Crystal record: MgHgAs2O7 (C2)

This crystal was modelled from MgZnAs2O7 (C2; itself made from Mg2As2O7 by substitution) by rearranging the Mg and Zn atoms into a pattern of space group C2, then replacing Zn by Hg.

VASP relaxed the cell in PBEsol, with PBE PAW potentials (O, Mg, As, Hg), a 520 eV cutoff, Gaussian smearing of 0.02 eV. That geometry also served for the hybrid HSE06@PBE (GPAW).

Computing times, on virtual CPUs of a shared server
Method | k-points | One run
PBEsol (VASP) | 4×4×4 | not given
mBJ (VASP) | 4×4×4 | not given
HSE06@PBE (GPAW) | 2×2×2 | 4.6 min on 6 CPUs
One run is the wall time to compute the 22-atom cell from scratch, at fixed geometry with those k-points, plus any analysis of its bands, orbitals and charges, which differs between methods.

A machine-learned potential finds that this structure, once disturbed, distorts and gains at least 6 meV per atom. Spin-orbit coupling is left out of the properties listed below, though the crystal holds Hg.

Monoclinic, C2 (No. 5), with a = 10.926 Å, b = 8.464 Å, c = 6.837 Å, β = 116.7°
O 4c (0.3606, 0.568, 0.117), 4c (0.1021, 0.596, 0.382), 4c (0.0957, 0.407, 0.854), 4c (0.3596, 0.426, 0.614), 4c (0.2108, 0.263, 0.229), 4c (0.1418, 0.250, 0.555), 4c (0.1314, 0.746, 0.008)
Mg 2b (0, 0.435, 1/2), 2a (0, 0.560, 0)
Hg 2a (0, 0.978, 0), 2b (0, 0.016, 1/2)
As 4c (0.2933, 0.753, 0.035), 4c (0.2847, 0.247, 0.516)

Property | PBEsol | HSE06@PBE
Band gap (eV) | 1.55 | 3.27
Formation energy (eV/atom) | −1.394 | n/a
Volume per atom (Å³) | 12.84 | n/a
Harmonic-mean electron mass (m_e) | 0.308 | n/a

In PBEsol the gap is indirect; the valence edge is mainly O p and Hg d; the conduction edge is mainly O s, O p and Hg s. mBJ in the program VASP disagrees on the harmonic-mean electron mass, giving 0.434 m_e. The machine-learned potential MACE-MPA-0 disagrees on the volume per atom, giving 13.95 Å³.

At 0 K, the machine-learned potential MACE-MPA-0 finds it unstable, with imaginary vibration at the zone centre (down to 96i cm⁻¹).